Relaxed structures: Rb3SbF6

In Rb3SbF6, one F atom in 24 (site 1 of 2) was replaced by O, S or Cl. All runs used one cell of 40 atoms, in which the atoms and the lattice relaxed.

Rb3SbF6 (R3), relaxed in PBEsol:
{"group": "R3", "cell": {"a": 6.787, "c": 15.69}, "sites": [["F", "9b", 0.0623, 0.3458, 0.2976], ["F", "9b", 0.1242, 0.7075, 0.8277], ["Rb", "3a", 0, 0, 0.0059], ["Rb", "3a", 0, 0, 0.5113], ["Rb", "3a", 0, 0, 0.7484], ["Sb", "3a", 0, 0, 0.2478]]}

Rb3SbF6 (R3), relaxed in HISS:
{"group": "R3", "cell": {"a": 6.863, "c": 15.472}, "sites": [["F", "9b", 0.06, 0.3515, 0.2944], ["F", "9b", 0.133, 0.7066, 0.8319], ["Rb", "3a", 0, 0, 0.0035], ["Rb", "3a", 0, 0, 0.5088], ["Rb", "3a", 0, 0, 0.7479], ["Sb", "3a", 0, 0, 0.2506]]}

O substituting for F (site 1 of 2) in Rb3SbF6 (R3), 1 in 24, spin-polarized, relaxed in PBEsol:
40
Lattice="-0.0328 7.7966 5.2386 -6.7466 3.9186 -5.2267 -6.7538 -3.8849 5.2606" pbc="T T T"
Rb -10.072 1.974 -2.55
Rb -6.846 3.885 -1.286
Rb -6.844 0.121 -0.078
F -10.69 0.28 0.331
O -8.52 2.376 0.327
F -11.387 3.335 0.379
F -1.31 2.318 0.48
F -4.86 3.589 0.546
F -7.481 5.86 0.516
F -4.581 8.251 0.572
F -4.227 -0.079 0.71
F -8.13 9.558 0.713
Sb -3.447 1.963 1.339
Sb -6.723 7.859 1.35
Sb -10.044 2.011 1.401
Rb -6.831 3.956 2.389
F -9.068 0.706 2.742
F -2.419 0.796 2.704
F -11.788 1.655 2.735
F -4.978 1.779 2.733
F -2.858 3.468 2.667
F -5.727 6.596 2.671
F -8.254 7.55 2.71
F -6.122 9.287 2.742
F -9.606 3.544 2.793
Rb -6.732 -0.03 3.916
Rb -10.106 5.928 3.985
Rb -3.424 5.838 4.119
Rb -3.363 1.867 5.143
Rb -6.704 -3.843 5.212
Rb -10.153 1.957 5.199
F -7.427 1.839 5.789
F -8.116 5.621 5.867
F -4.605 4.15 5.967
Sb -6.748 3.867 6.644
Rb -6.791 -0.078 7.669
Rb -10.075 5.853 7.747
F -5.825 2.602 8.003
F -8.341 3.611 7.984
F -6.186 5.298 8.038

O substituting for F (site 1 of 2) in Rb3SbF6 (R3), 1 in 24, spin-polarized, relaxed in HISS:
40
Lattice="-0.0679 7.8548 5.173 -6.7937 3.9829 -5.1684 -6.8181 -3.9186 5.2466" pbc="T T T"
Rb -10.158 2.017 -2.446
Rb -6.939 3.927 -1.256
Rb -6.944 0.176 -0.023
Rb -10.192 5.846 -0.035
Rb -3.45 5.891 -0.014
Rb -13.526 0.129 0.08
F -10.726 0.392 0.276
O -8.638 2.429 0.388
F -11.425 3.363 0.355
F -1.293 2.333 0.461
F -4.942 3.627 0.606
F -7.571 5.905 0.574
F -4.612 8.341 0.605
F -4.358 -0.117 0.824
F -8.231 9.756 0.798
Sb -3.518 1.972 1.3
Sb -6.795 7.96 1.304
Sb -10.139 2.056 1.416
Rb -6.923 4.009 2.421
F -2.927 3.46 2.549
F -2.492 0.869 2.641
F -5.805 6.726 2.558
F -8.275 7.647 2.639
F -9.157 0.772 2.71
F -4.984 1.819 2.673
F -6.197 9.33 2.671
F -11.927 1.651 2.75
F -9.728 3.573 2.779
Rb -6.79 -0.055 3.868
Rb -10.199 5.997 3.978
Rb -3.485 5.895 4.14
F -7.484 1.822 5.773
F -8.247 5.772 5.887
F -4.642 4.132 5.978
Sb -6.821 3.877 6.56
Rb -6.869 -0.121 7.632
F -8.388 3.603 7.842
Rb -10.159 5.9 7.757
F -5.931 2.641 7.865
F -6.29 5.25 7.943

S substituting for F (site 1 of 2) in Rb3SbF6 (R3), 1 in 24, spin-polarized, relaxed in PBEsol:
40
Lattice="-0.0982 7.7532 5.361 -6.7814 3.8835 -5.246 -6.9295 -3.8548 5.4561" pbc="T T T"
Rb -6.673 3.944 -1.414
Rb -10.188 5.561 -0.005
S -8.757 2.108 0.211
Rb -3.395 5.945 0.225
F -4.035 -0.136 0.49
F -1.413 2.392 0.48
F -7.533 5.771 0.486
F -4.867 3.634 0.645
F -4.665 8.322 0.673
F -8.216 9.351 0.672
F -11.826 3.372 0.878
F -11.473 0.236 1.308
Sb -3.477 1.949 1.362
Sb -6.79 7.737 1.411
Sb -10.487 2.039 1.896
Rb -6.922 3.902 2.414
F -2.374 0.758 2.648
F -2.912 3.395 2.742
F -5.726 6.447 2.702
F -8.328 7.326 2.742
F -5.006 1.602 2.756
F -6.285 9.133 2.875
F -9.721 3.662 3.001
F -9.499 0.807 3.281
F -11.974 2.128 3.396
Rb -6.944 0.041 4.1
Rb -3.482 5.656 4.141
Rb -10.335 6.07 4.343
Rb -6.749 7.519 5.178
F -7.535 1.95 5.987
F -4.783 4.049 6.029
F -8.403 5.643 6.203
Sb -6.916 3.906 6.864
Rb -3.444 5.785 7.817
Rb -7.1 0.088 7.964
Rb -10.358 5.81 8.122
F -5.991 2.685 8.245
F -8.54 3.529 8.162
F -6.329 5.346 8.284
Rb -7.186 3.947 10.64

Cl substituting for F (site 1 of 2) in Rb3SbF6 (R3), 1 in 24, relaxed in PBEsol:
40
Lattice="-0.1135 7.8103 5.4284 -6.7339 3.8608 -5.2193 -6.9992 -3.8833 5.5393" pbc="T T T"
Rb -6.532 4.019 -1.455
Cl -8.455 2.202 0.089
Rb -10.184 5.542 0.068
Rb -3.315 5.947 0.352
F -4.008 -0.199 0.51
F -7.529 5.767 0.518
F -1.441 2.432 0.571
F -4.792 3.661 0.685
F -4.642 8.312 0.698
F -8.214 9.311 0.729
F -11.881 3.515 1.101
Sb -3.491 1.935 1.412
Sb -6.778 7.716 1.475
F -11.916 0.195 1.821
Sb -10.635 1.981 2.062
Rb -6.892 3.868 2.392
F -2.405 0.746 2.714
F -5.049 1.594 2.795
F -2.95 3.381 2.799
F -5.729 6.407 2.764
F -8.33 7.297 2.798
F -6.273 9.093 2.937
F -9.619 3.568 3.003
F -9.597 0.776 3.47
F -11.913 2.32 3.6
Rb -7.005 0.043 4.248
Rb -3.544 5.637 4.233
Rb -10.337 5.838 4.321
Rb -6.75 7.53 5.244
Rb -0.376 7.835 5.249
F -7.525 2.038 6.102
F -4.845 4.056 6.188
F -8.494 5.745 6.306
Sb -6.962 3.969 7.021
Rb -3.415 5.814 7.918
Rb -7.222 0.16 8.104
Rb -10.463 5.835 8.218
F -8.626 3.533 8.265
F -6.067 2.736 8.398
F -6.39 5.389 8.481
